Relaxed structures: LaBiAl2O6

The La and Bi atoms of LaBiAl2O6 were arranged in different patterns on the sites that they share. All patterns used one cell of 20 atoms with 4 of these sites, and the atoms and the lattice relaxed.

LaBiAl2O6 (P42/mcm), unstable to distortion according to a learned potential, relaxed in PBE (Quantum ESPRESSO):
{"group": "P4_2/mcm", "cell": {"a": 5.373, "c": 7.702}, "sites": [["Al", "4f", 0, 0.5, 0], ["Bi", "2d", 0.5, 0.5, 0.25], ["La", "2b", 0, 0, 0.25], ["O", "4e", 0, 0.5, 0.25], ["O", "4i", 0.2086, 0.2086, 0], ["O", "4j", 0.2907, 0.2907, 0.5]]}

LaBiAl2O6 (P4/nbm), unstable to distortion according to a learned potential, relaxed in PBE (Quantum ESPRESSO):
{"group": "P4/nbm", "origin": 2, "cell": {"a": 5.382, "c": 7.675}, "sites": [["Al", "4g", 0.25, 0.25, 0.2519], ["Bi", "2d", 0.25, 0.75, 0.5], ["La", "2c", 0.25, 0.75, 0], ["O", "2a", 0.25, 0.25, 0], ["O", "2b", 0.25, 0.25, 0.5], ["O", "8m", 0.0399, 0.5399, 0.7497]]}
